Relaxed structures: RuSb

Biaxial strain was applied to RuSb in the (010) plane. Positive strain is tensile. The atoms and the rest of the lattice relaxed, so that the only stress is the imposed one.

RuSb (Pnma), relaxed in r2SCAN (VASP):
{"group": "Pnma", "cell": {"a": 5.875, "b": 3.822, "c": 6.593}, "sites": [["Ru", "4c", 0.0048, 0.25, 0.7922], ["Sb", "4c", 0.2008, 0.25, 0.4172]]}

RuSb (Pnma), relaxed in vdW-DF2 (VASP):
{"group": "Pnma", "cell": {"a": 6.01, "b": 4.036, "c": 6.917}, "sites": [["Ru", "4c", 0.0013, 0.75, 0.2181], ["Sb", "4c", 0.2135, 0.25, 0.4147]]}

RuSb (Pnma), +0.8% biaxial strain in the (010) plane, relaxed in r2SCAN (VASP):
{"group": "Pnma", "cell": {"a": 5.923, "b": 3.771, "c": 6.645}, "sites": [["Ru", "4c", 0.0048, 0.25, 0.7923], ["Sb", "4c", 0.2011, 0.25, 0.4202]]}

RuSb (Pnma), +0.8% biaxial strain in the (010) plane, relaxed in PBEsol (VASP):
{"group": "Pnma", "cell": {"a": 5.884, "b": 3.771, "c": 6.552}, "sites": [["Ru", "4c", 0.007, 0.25, 0.7958], ["Sb", "4c", 0.1987, 0.25, 0.4178]]}

RuSb (Pnma), +0.8% biaxial strain in the (010) plane, relaxed in vdW-DF2 (VASP):
{"group": "Pnma", "cell": {"a": 6.058, "b": 3.998, "c": 6.973}, "sites": [["Ru", "4c", 0.0019, 0.75, 0.2184], ["Sb", "4c", 0.214, 0.25, 0.4168]]}

RuSb (Pnma), +1.6% biaxial strain in the (010) plane, relaxed in r2SCAN (VASP):
{"group": "Pnma", "cell": {"a": 5.97, "b": 3.716, "c": 6.698}, "sites": [["Ru", "4c", 0.0045, 0.25, 0.7925], ["Sb", "4c", 0.2011, 0.25, 0.4232]]}

RuSb (Pnma), +1.6% biaxial strain in the (010) plane, relaxed in PBEsol (VASP):
{"group": "Pnma", "cell": {"a": 5.931, "b": 3.716, "c": 6.604}, "sites": [["Ru", "4c", 0.0068, 0.25, 0.7954], ["Sb", "4c", 0.1994, 0.25, 0.4211]]}

RuSb (Pnma), +1.6% biaxial strain in the (010) plane, relaxed in vdW-DF2 (VASP):
{"group": "Pnma", "cell": {"a": 6.106, "b": 3.959, "c": 7.028}, "sites": [["Ru", "4c", 0.0027, 0.75, 0.2183], ["Sb", "4c", 0.2142, 0.25, 0.4188]]}

RuSb (Pnma), +2.4% biaxial strain in the (010) plane, relaxed in r2SCAN (VASP):
{"group": "Pnma", "cell": {"a": 6.017, "b": 3.66, "c": 6.751}, "sites": [["Ru", "4c", 0.0039, 0.25, 0.7927], ["Sb", "4c", 0.2011, 0.25, 0.4261]]}

RuSb (Pnma), +2.4% biaxial strain in the (010) plane, relaxed in PBEsol (VASP):
{"group": "Pnma", "cell": {"a": 5.978, "b": 3.659, "c": 6.656}, "sites": [["Ru", "4c", 0.0064, 0.25, 0.7952], ["Sb", "4c", 0.1998, 0.25, 0.4242]]}

RuSb (Pnma), +2.4% biaxial strain in the (010) plane, relaxed in vdW-DF2 (VASP):
{"group": "Pnma", "cell": {"a": 6.154, "b": 3.916, "c": 7.084}, "sites": [["Ru", "4c", 0.0034, 0.75, 0.2178], ["Sb", "4c", 0.214, 0.25, 0.4208]]}

RuSb (Pnma), +2.4% biaxial strain in the (010) plane, other dimensions held, relaxed in r2SCAN (VASP):
{"group": "Pnma", "cell": {"a": 6.017, "b": 3.82, "c": 6.751}, "sites": [["Ru", "4c", 0.0017, 0.25, 0.7895], ["Sb", "4c", 0.2039, 0.25, 0.4203]]}

RuSb (Pnma), +2.4% biaxial strain in the (010) plane, other dimensions held, relaxed in PBEsol (VASP):
{"group": "Pnma", "cell": {"a": 5.978, "b": 3.82, "c": 6.656}, "sites": [["Ru", "4c", 0.0047, 0.25, 0.7929], ["Sb", "4c", 0.2019, 0.25, 0.4182]]}

RuSb (Pnma), +2.4% biaxial strain in the (010) plane, other dimensions held, relaxed in vdW-DF2 (VASP):
{"group": "Pnma", "cell": {"a": 6.154, "b": 4.036, "c": 7.084}, "sites": [["Ru", "4c", 0.0074, 0.75, 0.2214], ["Sb", "4c", 0.2179, 0.25, 0.4166]]}
